Relaxed structures: La2Pt3Zn4In

One point defect at a time was put into La2Pt3Zn4In: Pt-on-Zn antisite (site 2 of 3); In-on-La antisite; Zn-on-Pt antisite (8-fold site). The perfect cell has 30 atoms. Its lattice was held, and the atoms relaxed.

La2Pt3Zn4In (P-4m2), relaxed in r2SCAN:
{"group": "P-4m2", "cell": {"a": 4.172, "c": 11.464}, "sites": [["In", "1b", 0.5, 0.5, 0], ["La", "2g", 0, 0.5, 0.7381], ["Pt", "1a", 0, 0, 0], ["Pt", "2g", 0, 0.5, 0.3653], ["Zn", "1c", 0.5, 0.5, 0.5], ["Zn", "1d", 0, 0, 0.5], ["Zn", "2g", 0, 0.5, 0.1428]]}

La2Pt3Zn4In (P-4m2), relaxed in PBEsol:
{"group": "P-4m2", "cell": {"a": 4.106, "c": 11.532}, "sites": [["In", "1b", 0.5, 0.5, 0], ["La", "2g", 0, 0.5, 0.7359], ["Pt", "1a", 0, 0, 0], ["Pt", "2g", 0, 0.5, 0.3631], ["Zn", "1c", 0.5, 0.5, 0.5], ["Zn", "1d", 0, 0, 0.5], ["Zn", "2g", 0, 0.5, 0.144]]}

A neutral Pt-on-Zn antisite (site 2 of 3) in La2Pt3Zn4In (P-4m2), 30-atom cell, relaxed in r2SCAN:
{"group": "C222", "cell": {"a": 5.9, "b": 17.701, "c": 11.464}, "sites": [["In", "2b", 0, 0.5, 0], ["In", "4g", 0, 0.1678, 0], ["La", "4k", 0.25, 0.25, 0.7362], ["La", "8l", 0.2473, 0.0813, 0.264], ["Pt", "2a", 0, 0, 0], ["Pt", "2d", 0, 0, 0.5], ["Pt", "4g", 0, 0.3314, 0], ["Pt", "4k", 0.25, 0.25, 0.3693], ["Pt", "8l", 0.2346, 0.4141, 0.6407], ["Zn", "2c", 0, 0.5, 0.5], ["Zn", "4h", 0, 0.1607, 0.5], ["Zn", "4h", 0, 0.3326, 0.5], ["Zn", "4k", 0.25, 0.25, 0.1465], ["Zn", "8l", 0.2461, 0.4151, 0.8595]]}

A neutral Pt-on-Zn antisite (site 2 of 3) in La2Pt3Zn4In (P-4m2), 30-atom cell, relaxed in PBEsol:
{"group": "C222", "cell": {"a": 5.807, "b": 17.42, "c": 11.532}, "sites": [["In", "2b", 0, 0.5, 0], ["In", "4g", 0, 0.1673, 0], ["La", "4k", 0.25, 0.25, 0.735], ["La", "8l", 0.2461, 0.0813, 0.2665], ["Pt", "2a", 0, 0, 0], ["Pt", "2d", 0, 0, 0.5], ["Pt", "4g", 0, 0.3315, 0], ["Pt", "4k", 0.25, 0.25, 0.3665], ["Pt", "8l", 0.2352, 0.4141, 0.6421], ["Zn", "2c", 0, 0.5, 0.5], ["Zn", "4h", 0, 0.1611, 0.5], ["Zn", "4h", 0, 0.3322, 0.5], ["Zn", "4k", 0.25, 0.25, 0.1471], ["Zn", "8l", 0.2459, 0.4154, 0.858]]}

A neutral In-on-La antisite in La2Pt3Zn4In (P-4m2), 30-atom cell, relaxed in r2SCAN:
30
Lattice="4.1721 4.1721 0 -8.3441 4.1721 0 0 0 11.4638" pbc="T T T"
In -2.086 6.258 0.046
Pt -4.172 4.172 0.067
Zn 2.086 4.172 1.591
Zn -1.983 4.141 1.697
Zn -6.361 4.203 1.697
La -4.136 2.086 3.019
La -4.208 6.258 3.019
In 0 2.086 3.295
Pt 2.086 4.172 4.11
Pt -1.992 4.092 4.21
Pt -6.352 4.252 4.21
Zn -4.172 4.172 5.643
Zn -2.086 6.258 5.643
Zn -0.077 0.04 5.747
Zn -2.026 2.017 5.74
Zn 2.026 2.155 5.74
Zn 0.077 4.133 5.747
Pt -4.152 2.089 7.22
Pt -4.192 6.255 7.22
Pt 0 2.086 7.359
La -6.289 4.177 8.381
La -2.055 4.167 8.381
La 2.086 4.172 8.53
Zn -4.218 2.162 9.776
Zn -4.126 6.182 9.776
Zn 0 2.086 9.884
In -2.119 2.142 11.444
Pt 0.019 4.23 11.393
In -6.225 6.202 11.444
Pt -4.191 8.286 11.393

A neutral In-on-La antisite in La2Pt3Zn4In (P-4m2), 30-atom cell, relaxed in PBEsol:
30
Lattice="4.106 4.106 0 -8.212 4.106 0 0 0 11.5317" pbc="T T T"
Pt -4.106 4.106 0.087
In -2.053 6.159 0.05
Zn 2.053 4.106 1.631
Zn -6.27 4.144 1.709
Zn -1.942 4.068 1.709
La -4.076 2.06 3.053
La -4.136 6.152 3.053
In 0 2.053 3.271
Pt 2.053 4.106 4.135
Pt -1.964 4.03 4.208
Pt -6.248 4.182 4.208
Zn -4.106 4.106 5.68
Zn -2.053 6.159 5.682
Zn -2.001 1.995 5.777
Zn 2.001 2.111 5.777
Zn 0.066 4.074 5.782
Zn 4.04 4.138 5.782
Pt -4.093 2.063 7.296
Pt -4.119 6.149 7.296
Pt 0 2.053 7.412
La -6.191 4.107 8.424
La -2.021 4.105 8.424
La 2.053 4.106 8.55
Zn -4.15 2.134 9.833
Zn -4.062 6.078 9.833
Zn 0 2.053 9.913
In -2.076 2.093 11.507
Pt 0.023 4.155 11.46
In -6.136 6.119 11.507
Pt -4.129 8.163 11.46

A neutral Zn-on-Pt antisite (8-fold site) in La2Pt3Zn4In (P-4m2), 30-atom cell, relaxed in r2SCAN:
{"group": "C222", "cell": {"a": 5.9, "b": 17.701, "c": 11.464}, "sites": [["In", "2b", 0, 0.5, 0], ["In", "4g", 0, 0.1719, 0], ["La", "4k", 0.25, 0.25, 0.7364], ["La", "8l", 0.2482, 0.4169, 0.2615], ["Pt", "4g", 0, 0.3337, 0], ["Pt", "4k", 0.25, 0.25, 0.368], ["Pt", "8l", 0.2497, 0.0829, 0.6356], ["Zn", "2a", 0, 0, 0], ["Zn", "2c", 0, 0.5, 0.5], ["Zn", "2d", 0, 0, 0.5], ["Zn", "4h", 0, 0.1657, 0.5], ["Zn", "4h", 0, 0.3347, 0.5], ["Zn", "4k", 0.25, 0.25, 0.1465], ["Zn", "8l", 0.2493, 0.0851, 0.858]]}

A neutral Zn-on-Pt antisite (8-fold site) in La2Pt3Zn4In (P-4m2), 30-atom cell, relaxed in PBEsol:
{"group": "C222", "cell": {"a": 5.807, "b": 17.42, "c": 11.532}, "sites": [["In", "2b", 0, 0.5, 0], ["In", "4g", 0, 0.1718, 0], ["La", "4k", 0.25, 0.25, 0.735], ["La", "8l", 0.2478, 0.4168, 0.2632], ["Pt", "4g", 0, 0.3341, 0], ["Pt", "4k", 0.25, 0.25, 0.3655], ["Pt", "8l", 0.2493, 0.0829, 0.638], ["Zn", "2a", 0, 0, 0], ["Zn", "2c", 0, 0.5, 0.5], ["Zn", "2d", 0, 0, 0.5], ["Zn", "4h", 0, 0.1658, 0.5], ["Zn", "4h", 0, 0.3347, 0.5], ["Zn", "4k", 0.25, 0.25, 0.1469], ["Zn", "8l", 0.2491, 0.0851, 0.8571]]}
